Relaxed structures: MgGeN2

Biaxial strain was applied to MgGeN2 in the (001) plane. Positive strain is tensile. Indices refer to the conventional cell of the ordered crystal (Pna21). The atoms and the rest of the lattice relaxed, so that the only stress is the imposed one.

MgGeN2 (Pna21), -1.5% biaxial strain in the (001) plane, relaxed in PBEsol (VASP):
{"group": "Pna2_1", "cell": {"a": 5.416, "b": 6.521, "c": 5.223}, "sites": [["Ge", "4a", 0.0741, 0.1254, 0.0086], ["Mg", "4a", 0.084, 0.6236, 0.0034], ["N", "4a", 0.0606, 0.1077, 0.3647], ["N", "4a", 0.0989, 0.643, 0.4032]]}

MgGeN2 (Pna21), -0.75% biaxial strain in the (001) plane, relaxed in PBEsol (VASP):
{"group": "Pna2_1", "cell": {"a": 5.458, "b": 6.57, "c": 5.199}, "sites": [["Ge", "4a", 0.0739, 0.1256, 0.008], ["Mg", "4a", 0.0843, 0.6234, 0.0016], ["N", "4a", 0.0601, 0.1072, 0.366], ["N", "4a", 0.0995, 0.6433, 0.4044]]}

MgGeN2 (Pna21), +0.75% biaxial strain in the (001) plane, relaxed in PBEsol (VASP):
{"group": "Pna2_1", "cell": {"a": 5.54, "b": 6.67, "c": 5.148}, "sites": [["Ge", "4a", 0.0734, 0.1261, 0.0067], ["Mg", "4a", 0.0848, 0.6232, 0.998], ["N", "4a", 0.0592, 0.1063, 0.3686], ["N", "4a", 0.1007, 0.6442, 0.4067]]}

MgGeN2 (Pna21), +1.5% biaxial strain in the (001) plane, relaxed in PBEsol (VASP):
{"group": "Pna2_1", "cell": {"a": 5.581, "b": 6.719, "c": 5.123}, "sites": [["Ge", "4a", 0.0731, 0.1263, 0.0061], ["Mg", "4a", 0.0852, 0.6231, 0.9962], ["N", "4a", 0.0587, 0.1058, 0.3698], ["N", "4a", 0.1013, 0.6445, 0.4079]]}

MgGeN2 (Pna21), +1.5% biaxial strain in the (001) plane, other dimensions held, relaxed in PBEsol (VASP):
{"group": "Pna2_1", "cell": {"a": 5.581, "b": 6.719, "c": 5.174}, "sites": [["Ge", "4a", 0.0729, 0.1261, 0.0066], ["Mg", "4a", 0.0854, 0.6233, 0.9978], ["N", "4a", 0.0587, 0.1057, 0.3681], ["N", "4a", 0.1015, 0.6447, 0.4075]]}
